Relaxed structures: InCuO

In InCuO at 15 GPa, every Cu atom was replaced by Li, Ag, Au or Hg. Each began in the structure of InCuO, and the atoms and the lattice relaxed at 15 GPa within its symmetry.

InLiO (Pmmm), at 15 GPa, relaxed in PBEsol (VASP):
{"group": "Pmmm", "cell": {"a": 2.813, "b": 2.815, "c": 4.339}, "sites": [["In", "1b", 0.5, 0, 0], ["Li", "1g", 0, 0.5, 0.5], ["O", "1d", 0.5, 0, 0.5]]}

InAgO (Cmme), at 15 GPa, relaxed in PBEsol (VASP):
{"group": "Cmme", "cell": {"a": 6.913, "b": 8.56, "c": 3.053}, "sites": [["Ag", "4e", 0.25, 0.25, 0], ["In", "4d", 0, 0, 0.5], ["O", "4g", 0, 0.25, 0.6159]]}

InAuO (Cmme), at 15 GPa, relaxed in PBEsol (VASP):
{"group": "Cmme", "cell": {"a": 7.236, "b": 8.537, "c": 3.019}, "sites": [["Au", "4e", 0.25, 0.25, 0], ["In", "4d", 0, 0, 0.5], ["O", "4g", 0, 0.25, 0.7005]]}

InHgO (Pmmm), at 15 GPa, relaxed in PBEsol (VASP):
{"group": "Pmmm", "cell": {"a": 3.296, "b": 3.304, "c": 4.514}, "sites": [["Hg", "1g", 0, 0.5, 0.5], ["In", "1b", 0.5, 0, 0], ["O", "1d", 0.5, 0, 0.5]]}
